Computed properties of Ni6Zn8Ga (R-3)

The starting structure is a calculated one from the Alexandria database (agm006042444).

Method
r2SCAN: meta-GGA DFT (our DFT code), gave the structure
HSE06: hybrid DFT (our DFT code), at the r2SCAN geometry
PBEsol: plane-wave DFT (our DFT code), relaxed for itself
PET-OMat-S: machine-learned potential, relaxed for itself

Computing times, on virtual CPUs of a shared AMD EPYC server
Method | k-points | One run
r2SCAN (our DFT code) | 6×6×6 | 85 s on 1 CPU
r2SCAN (VASP) | 6×6×6 | not given
PBEsol (our DFT code) | 6×6×6 | 52 s on 1 CPU
r2SCAN+rVV10 (our DFT code) | 6×6×6 | 60 s on 1 CPU
HSE06 (our DFT code) | 6×6×6 | 59 s on 12 CPUs
HSE12s (our DFT code) | 6×6×6 | 58 s on 12 CPUs
PET-OMat-S | n/a | under 1 s on 1 CPU
PBEsol+DMFT (w2dynamics) | 6×6×6 | not given
One run is the wall time to compute the 15-atom cell from scratch, at fixed geometry with those k-points, plus any analysis of its bands, orbitals and charges, which differs between methods. DMFT's k-points and times are for primitive cells, which can have fewer atoms, and one run covers its bands and all the iterations of its loop.

The properties listed below are for a state with no moment on Ni. HSE06 tends to make a metal's bands too wide and its moments too large, so a GGA is often nearer to measurement. The density of states is a broadened average over interpolated bands, and can be 20% or more from the value at the Fermi level itself.

Structure
{"space_group": "R-3 (No. 148, hexagonal axes)", "abc_angstrom": [6.922, 6.922, 14.567], "angles": [90, 90, 120], "sites": [["Ni", "18f", 0.0007, 0.3308, 0.0453], ["Zn", "6c", 0, 0, 0.3325], ["Zn", "18f", 0.0045, 0.3321, 0.2124], ["Ga", "3a", 0, 0, 0]]}

Stability
At 0 K, PBEsol finds no imaginary vibration at the zone centre.

Properties
Property | r2SCAN | HSE06 | PBEsol | PET-OMat-S
Formation energy (eV/atom) | −0.154 | n/a | −0.161 | −0.167
Volume per atom (Å³) | 13.43 | n/a | 13.31 | 14.01
Bulk modulus (GPa) | n/a | n/a | 130 | 110
Density of states within 0.4 eV of E_F (states/eV per atom) | 0.50 | 0.37 | 0.51 | n/a
Shear modulus (GPa) | n/a | n/a | 42 | 40
Debye temperature from elasticity (K) | n/a | n/a | 328 | 321
Highest phonon at Γ (cm⁻¹) | n/a | n/a | 285 | 269

It has no band gap in r2SCAN. It has none in HSE06 or HSE12s either. Dynamical mean-field theory (PBEsol+DMFT in w2dynamics; U = 8.5 eV and J = 0.93 eV on Ni d) describes the paramagnet at 600 K. Such results depend on U and J. The paramagnet is a Fermi liquid. It has a mass enhancement of 1.2 and no large unscreened d moment.